Relaxed structures: Cd2HgSeTe2

One point defect at a time was put into Cd2HgSeTe2: Se vacancy; Hg-on-Te antisite; Hg vacancy. The perfect cell has 24 atoms. Its lattice was held, and the atoms relaxed.

Cd2HgSeTe2 (C2), relaxed in PBEsol (our DFT code):
{"group": "C2", "cell": {"a": 7.531, "b": 4.457, "c": 10.092, "beta": 92.75}, "sites": [["Cd", "4c", 0.2177, 0.2093, 0.3437], ["Hg", "2a", 0, 0.6521, 0], ["Se", "2b", 0, 0.4921, 0.5], ["Te", "4c", 0.2215, 0.2186, 0.8228]]}

A neutral Se vacancy in Cd2HgSeTe2 (C2), 24-atom cell, relaxed in PBEsol (our DFT code):
23
Lattice="7.5287 -4.4573 0.1835 -7.5287 -4.4573 -0.1835 -0.2379 -4.4573 -10.0896" pbc="T T T"
Hg -3.991 -9.459 -9.994
Te 1.415 -9.748 -8.376
Te 5.188 -7.664 -8.234
Te 1.322 -5.483 -8.192
Te -2.752 -7.73 -7.816
Cd -1.249 -9.859 -6.957
Cd -5.512 -7.583 -6.969
Cd -1.759 -5.329 -6.679
Cd 1.937 -7.614 -6.522
Se -7.507 -6.735 -5.284
Se 3.645 -8.811 -4.953
Se -0.26 -6.735 -4.989
Cd -6.008 -5.329 -3.595
Cd -2.174 -3.157 -3.568
Cd -2.254 -7.583 -3.304
Cd 1.011 -5.402 -3.133
Te 2.515 -3.273 -2.274
Te 2.103 -7.664 -1.672
Te 5.969 -5.483 -1.714
Te -1.653 -5.291 -1.713
Hg 3.753 -5.002 -0.095
Hg 0 -7.567 0
Hg 0 -3.081 0

A neutral Se vacancy in Cd2HgSeTe2 (C2), 24-atom cell, relaxed in r2SCAN (VASP):
23
Lattice="7.6769 -4.5015 0.269 -7.6769 -4.5015 -0.269 -0.3512 -4.5015 -10.3342" pbc="T T T"
Hg -4.007 -9.562 -10.197
Te 1.441 -9.854 -8.461
Te 1.411 -5.476 -8.393
Te 5.282 -7.78 -8.344
Te -2.91 -7.843 -7.816
Cd -1.332 -10.015 -7.167
Cd -5.707 -7.677 -7.102
Cd -1.967 -5.388 -6.774
Cd 1.89 -7.639 -6.683
Se -7.719 -6.727 -5.477
Se -0.309 -6.727 -5.126
Se 3.663 -8.711 -5.033
Cd -6.061 -5.388 -3.829
Cd -2.241 -3.137 -3.651
Cd -2.322 -7.677 -3.501
Cd 0.98 -5.514 -3.167
Te 2.558 -3.341 -2.518
Te -1.792 -5.352 -1.873
Te 2.043 -7.78 -1.722
Te 5.914 -5.476 -1.672
Hg 3.656 -5.061 -0.137
Hg 0 -7.862 0
Hg 0 -3.098 0

A neutral Hg-on-Te antisite in Cd2HgSeTe2 (C2), 24-atom cell, relaxed in PBEsol (our DFT code):
24
Lattice="7.5287 -4.4573 0.1835 -7.5287 -4.4573 -0.1835 -0.2379 -4.4573 -10.0896" pbc="T T T"
Hg -0.336 -11.835 -10.065
Hg -3.985 -9.682 -10.106
Hg 3.518 -9.647 -9.917
Te 1.377 -9.833 -8.279
Te 1.347 -5.451 -8.33
Te -2.377 -7.697 -8.239
Te 5.202 -7.622 -8.062
Cd -5.186 -7.628 -7.062
Cd -1.815 -5.427 -6.653
Cd 1.943 -7.561 -6.608
Cd -1.756 -9.821 -6.514
Se 3.631 -8.775 -4.954
Se -0.232 -6.782 -5.005
Se -0.038 -2.274 -5.011
Se 3.54 -4.446 -4.883
Cd 1.427 -9.607 -3.568
Cd 1.623 -5.616 -3.535
Cd -2.202 -3.068 -3.518
Cd -2.399 -7.577 -3.394
Hg 2.428 -2.963 -1.859
Te -1.695 -5.36 -1.81
Te 2.044 -7.665 -1.632
Te 5.804 -5.384 -1.572
Hg 0.102 -3.201 -0.22

A neutral Hg-on-Te antisite in Cd2HgSeTe2 (C2), 24-atom cell, relaxed in r2SCAN (VASP):
24
Lattice="7.6769 -4.5015 0.269 -7.6769 -4.5015 -0.269 -0.3512 -4.5015 -10.3342" pbc="T T T"
Hg -4.167 -9.831 -10.428
Hg -0.468 -12.018 -10.294
Hg 3.436 -9.773 -10.054
Te 1.387 -5.491 -8.491
Te -2.428 -7.76 -8.409
Te 1.385 -10.006 -8.318
Te 5.274 -7.691 -8.162
Cd -5.162 -7.762 -7.312
Cd 1.917 -7.648 -6.77
Cd -1.964 -5.479 -6.798
Cd -1.849 -9.914 -6.682
Se -0.294 -6.822 -5.153
Se -0.165 -2.228 -5.078
Se 3.635 -8.771 -5.022
Se 3.556 -4.503 -4.918
Cd 1.383 -9.624 -3.712
Cd 1.596 -5.718 -3.67
Cd -2.306 -3.074 -3.597
Cd -2.476 -7.678 -3.519
Hg 2.373 -2.828 -2.052
Te -1.836 -5.418 -1.939
Te 1.966 -7.699 -1.68
Te 5.775 -5.416 -1.525
Hg 0.22 -3.402 -0.222

A neutral Hg vacancy in Cd2HgSeTe2 (C2), 24-atom cell, relaxed in PBEsol (our DFT code):
23
Lattice="7.5287 -4.4573 0.1835 -7.5287 -4.4573 -0.1835 -0.2379 -4.4573 -10.0896" pbc="T T T"
Hg -0.097 -7.098 -9.872
Te -2.325 -7.686 -8.406
Te 1.969 -5.47 -8.444
Te 1.453 -9.889 -8.27
Te 5.305 -7.689 -8.17
Cd -5.797 -7.787 -6.833
Cd -1.831 -5.482 -6.675
Cd -1.91 -9.865 -6.642
Cd 1.97 -7.57 -6.599
Se -3.936 -8.824 -5.124
Se -0.119 -11.067 -5.045
Se 3.698 -8.824 -4.966
Se -0.119 -6.692 -5.045
Cd -5.857 -5.407 -3.632
Cd -2.208 -7.57 -3.491
Cd 1.593 -5.482 -3.414
Cd -1.97 -3.33 -3.441
Te 2.087 -7.686 -1.684
Te 1.986 -3.232 -1.736
Te -2.207 -5.47 -1.645
Te 5.838 -5.431 -1.636
Hg -0.141 -7.098 -0.218
Hg 3.764 -5.138 0.092

A neutral Hg vacancy in Cd2HgSeTe2 (C2), 24-atom cell, relaxed in r2SCAN (VASP):
23
Lattice="7.6769 -4.5015 0.269 -7.6769 -4.5015 -0.269 -0.3512 -4.5015 -10.3342" pbc="T T T"
Hg -0.154 -7.264 -10.117
Te -2.347 -7.731 -8.57
Te 1.903 -5.524 -8.565
Te 1.47 -9.989 -8.408
Te 5.35 -7.732 -8.264
Cd -5.946 -7.859 -7.028
Cd -1.99 -9.958 -6.794
Cd -1.914 -5.501 -6.823
Cd 1.948 -7.65 -6.718
Se -4.056 -8.887 -5.294
Se -0.176 -11.164 -5.167
Se -0.176 -6.717 -5.167
Se 3.705 -8.887 -5.04
Cd -6.038 -5.457 -3.809
Cd -2.299 -7.65 -3.616
Cd -2.083 -3.357 -3.575
Cd 1.563 -5.501 -3.511
Te 1.996 -7.731 -1.764
Te -2.254 -5.524 -1.77
Te 1.976 -3.231 -1.802
Te 5.856 -5.488 -1.657
Hg -0.197 -7.264 -0.217
Hg 3.838 -5.305 0.135
